Tetragonal AuZn4Ga from first principles

The starting structure is a calculated one from the Alexandria database (agm005887099).

Method
r2SCAN: meta-GGA DFT (our DFT code), gave the structure
PBEsol: plane-wave DFT (our DFT code), relaxed for itself
PET-OMat-S: machine-learned potential, relaxed for itself

Computing times, on virtual CPUs of a shared AMD EPYC server
Method | k-points | One run
r2SCAN (our DFT code) | 12×12×5 | 48 s on 1 CPU
r2SCAN (VASP) | 12×12×5 | not given
PBEsol (our DFT code) | 12×12×5 | 28 s on 1 CPU
mTASK (VASP) | 12×12×5 | not given
r2SCAN+SOC (our DFT code) | 12×12×5 | 53 s on 2 CPUs
HSE06 (our DFT code) | 11×11×5 | 73 s on 8 CPUs
HISS (our DFT code) | 11×11×5 | 89 s on 8 CPUs
PET-OMat-S | n/a | under 1 s on 1 CPU
One run is the wall time to compute the 6-atom cell from scratch, at fixed geometry with those k-points, plus any analysis of its bands, orbitals and charges, which differs between methods.

The density of states is a broadened average over interpolated bands, and can be 20% or more from the value at the Fermi level itself.

Properties
Formation energy (eV/atom): r2SCAN gives −0.066, PBEsol gives −0.081, PET-OMat-S gives −0.089
Volume per atom (Å³): r2SCAN gives 15.49, PBEsol gives 15.20, PET-OMat-S gives 16.21
Bulk modulus (GPa): PBEsol gives 97, PET-OMat-S gives 78
Density of states at E_F (states/eV per atom): r2SCAN gives 0.22, PBEsol gives 0.22
Highest phonon at Γ (cm⁻¹): PBEsol gives 204, PET-OMat-S gives 203

It has no band gap in r2SCAN. It has none in HSE06 or HISS either.

Stability
At 0 K, PBEsol finds no imaginary vibration at the zone centre, though PET-OMat-S finds a vibration that is very soft or unstable.

Structure
The crystal is tetragonal, P4/mmm (No. 123), with a = 3.452 Å, c = 7.800 Å. Its sites are Zn 2h (1/2, 1/2, 0.164), 2g (0, 0, 0.332); Ga 1a (0, 0, 0); Au 1d (1/2, 1/2, 1/2).